Relaxed structures: MgZn2S2Te

In MgZn2S2Te, every Mg atom was replaced by Be, Cd or Hg. Each began in the structure of MgZn2S2Te, and the atoms and the lattice relaxed within its symmetry.

MgZn2S2Te (Imm2), relaxed in r2SCAN (our DFT code):
{"group": "Imm2", "cell": {"a": 4.033, "b": 4.084, "c": 17.152}, "sites": [["Mg", "2b", 0, 0.5, 0.9834], ["S", "2a", 0, 0, 0.2586], ["S", "2a", 0, 0, 0.9036], ["Te", "2a", 0, 0, 0.5908], ["Zn", "2b", 0, 0.5, 0.3296], ["Zn", "2b", 0, 0.5, 0.6841]]}

MgZn2S2Te (Imm2), relaxed in PBEsol (our DFT code):
{"group": "Imm2", "cell": {"a": 3.999, "b": 4.059, "c": 17.111}, "sites": [["Mg", "2b", 0, 0.5, 0.9833], ["S", "2a", 0, 0, 0.2585], ["S", "2a", 0, 0, 0.9029], ["Te", "2a", 0, 0, 0.5916], ["Zn", "2b", 0, 0.5, 0.3293], ["Zn", "2b", 0, 0.5, 0.6844]]}

MgZn2S2Te (Imm2), relaxed in BEEF-vdW (VASP):
{"group": "Imm2", "cell": {"a": 4.094, "b": 4.135, "c": 17.397}, "sites": [["Mg", "2b", 0, 0.5, 0.9832], ["S", "2a", 0, 0, 0.2586], ["S", "2a", 0, 0, 0.9049], ["Te", "2a", 0, 0, 0.5895], ["Zn", "2b", 0, 0.5, 0.3303], ["Zn", "2b", 0, 0.5, 0.6834]]}

BeZn2S2Te (Imm2), relaxed in r2SCAN (our DFT code):
{"group": "Imm2", "cell": {"a": 3.852, "b": 3.89, "c": 16.428}, "sites": [["Be", "2b", 0, 0.5, 0.0144], ["S", "2a", 0, 0, 0.2429], ["S", "2a", 0, 0, 0.5809], ["Te", "2a", 0, 0, 0.9272], ["Zn", "2b", 0, 0.5, 0.3229], ["Zn", "2b", 0, 0.5, 0.6617]]}

BeZn2S2Te (Imm2), relaxed in PBEsol (our DFT code):
{"group": "Imm2", "cell": {"a": 3.822, "b": 3.861, "c": 16.323}, "sites": [["Be", "2a", 0, 0, 0.0147], ["S", "2b", 0, 0.5, 0.243], ["S", "2b", 0, 0.5, 0.5805], ["Te", "2b", 0, 0.5, 0.9275], ["Zn", "2a", 0, 0, 0.3228], ["Zn", "2a", 0, 0, 0.6615]]}

BeZn2S2Te (Imm2), relaxed in BEEF-vdW (VASP):
{"group": "Imm2", "cell": {"a": 3.888, "b": 3.934, "c": 16.686}, "sites": [["Be", "2b", 0, 0.5, 0.0144], ["S", "2a", 0, 0, 0.2429], ["S", "2a", 0, 0, 0.5796], ["Te", "2a", 0, 0, 0.9285], ["Zn", "2b", 0, 0.5, 0.3236], ["Zn", "2b", 0, 0.5, 0.6611]]}

CdZn2S2Te (Imm2), relaxed in r2SCAN (our DFT code):
{"group": "Imm2", "cell": {"a": 4.058, "b": 4.12, "c": 17.37}, "sites": [["Cd", "2a", 0, 0, 0.985], ["S", "2b", 0, 0.5, 0.2582], ["S", "2b", 0, 0.5, 0.8988], ["Te", "2b", 0, 0.5, 0.5943], ["Zn", "2a", 0, 0, 0.328], ["Zn", "2a", 0, 0, 0.6857]]}

CdZn2S2Te (Imm2), relaxed in PBEsol (our DFT code):
{"group": "Imm2", "cell": {"a": 4.024, "b": 4.086, "c": 17.252}, "sites": [["Cd", "2b", 0, 0.5, 0.985], ["S", "2a", 0, 0, 0.2581], ["S", "2a", 0, 0, 0.8992], ["Te", "2a", 0, 0, 0.594], ["Zn", "2b", 0, 0.5, 0.3281], ["Zn", "2b", 0, 0.5, 0.6856]]}

CdZn2S2Te (Imm2), relaxed in BEEF-vdW (VASP):
{"group": "Imm2", "cell": {"a": 4.12, "b": 4.182, "c": 17.715}, "sites": [["Cd", "2b", 0, 0.5, 0.9853], ["S", "2a", 0, 0, 0.2581], ["S", "2a", 0, 0, 0.899], ["Te", "2a", 0, 0, 0.5941], ["Zn", "2b", 0, 0.5, 0.3282], ["Zn", "2b", 0, 0.5, 0.6853]]}

HgZn2S2Te (Imm2), relaxed in PBEsol (our DFT code):
{"group": "Imm2", "cell": {"a": 4.032, "b": 4.092, "c": 17.299}, "sites": [["Hg", "2a", 0, 0, 0.9854], ["S", "2b", 0, 0.5, 0.2581], ["S", "2b", 0, 0.5, 0.8979], ["Te", "2b", 0, 0.5, 0.5947], ["Zn", "2a", 0, 0, 0.3279], ["Zn", "2a", 0, 0, 0.6861]]}

HgZn2S2Te (Imm2), relaxed in BEEF-vdW (VASP):
{"group": "Imm2", "cell": {"a": 4.125, "b": 4.193, "c": 17.862}, "sites": [["Hg", "2a", 0, 0, 0.986], ["S", "2b", 0, 0.5, 0.2579], ["S", "2b", 0, 0.5, 0.8968], ["Te", "2b", 0, 0.5, 0.5954], ["Zn", "2a", 0, 0, 0.3276], ["Zn", "2a", 0, 0, 0.6863]]}

CdZn2S2Te (Imm2), held on the lattice of MgZn2S2Te, relaxed in r2SCAN (our DFT code):
{"group": "Imm2", "cell": {"a": 4.034, "b": 4.085, "c": 17.148}, "sites": [["Cd", "2a", 0, 0, 0.9849], ["S", "2b", 0, 0.5, 0.2583], ["S", "2b", 0, 0.5, 0.8985], ["Te", "2b", 0, 0.5, 0.5943], ["Zn", "2a", 0, 0, 0.3279], ["Zn", "2a", 0, 0, 0.6861]]}

CdZn2S2Te (Imm2), held on the lattice of MgZn2S2Te, relaxed in PBEsol (our DFT code):
{"group": "Imm2", "cell": {"a": 4.0, "b": 4.06, "c": 17.104}, "sites": [["Cd", "2b", 0, 0.5, 0.9848], ["S", "2a", 0, 0, 0.2582], ["S", "2a", 0, 0, 0.899], ["Te", "2a", 0, 0, 0.5941], ["Zn", "2b", 0, 0.5, 0.328], ["Zn", "2b", 0, 0.5, 0.6858]]}

CdZn2S2Te (Imm2), held on the lattice of MgZn2S2Te, relaxed in BEEF-vdW (VASP):
{"group": "Imm2", "cell": {"a": 4.095, "b": 4.136, "c": 17.393}, "sites": [["Cd", "2a", 0, 0, 0.9852], ["S", "2b", 0, 0.5, 0.2582], ["S", "2b", 0, 0.5, 0.8985], ["Te", "2b", 0, 0.5, 0.5941], ["Zn", "2a", 0, 0, 0.3282], ["Zn", "2a", 0, 0, 0.6858]]}
